Relaxed structures: GaAlAs2

In GaAlAs2, one As atom in 16 was replaced by Si or Ge. All runs used one cell of 32 atoms, in which the atoms and the lattice relaxed.

Si substituting for As in GaAlAs2 (P-4m2), 1 in 16, relaxed in LDA (GPAW):
{"group": "Fmm2", "cell": {"a": 15.937, "b": 15.955, "c": 11.257}, "sites": [["Al", "8d", 0.1237, 0, 0.8736], ["Al", "8d", 0.1248, 0, 0.3757], ["Al", "16e", 0.1246, 0.2498, 0.8746], ["As", "4a", 0, 0, 0.2502], ["As", "8b", 0.25, 0.25, 0.2505], ["As", "8c", 0, 0.2499, 0.7489], ["As", "8d", 0.2497, 0, 0.2504], ["As", "16e", 0.1244, 0.1254, 0.4994], ["As", "16e", 0.1254, 0.1249, 0.9996], ["Ga", "8c", 0, 0.1215, 0.6286], ["Ga", "8c", 0, 0.1248, 0.1245], ["Ga", "16e", 0.2494, 0.125, 0.625], ["Si", "4a", 0, 0, 0.7507]]}

Ge substituting for As in GaAlAs2 (P-4m2), 1 in 16, relaxed in LDA (GPAW):
{"group": "Fmm2", "cell": {"a": 15.95, "b": 15.96, "c": 11.268}, "sites": [["Al", "8d", 0.1247, 0, 0.3756], ["Al", "8d", 0.1249, 0, 0.8746], ["Al", "16e", 0.1246, 0.2497, 0.8744], ["As", "4a", 0, 0, 0.2503], ["As", "8b", 0.25, 0.25, 0.2506], ["As", "8c", 0, 0.2499, 0.249], ["As", "8d", 0.2494, 0, 0.2502], ["As", "16e", 0.1247, 0.1255, 0.4992], ["As", "16e", 0.1255, 0.125, 0.9999], ["Ga", "8c", 0, 0.1224, 0.6275], ["Ga", "8c", 0, 0.1247, 0.1245], ["Ga", "16e", 0.2494, 0.1251, 0.6251], ["Ge", "4a", 0, 0, 0.7514]]}
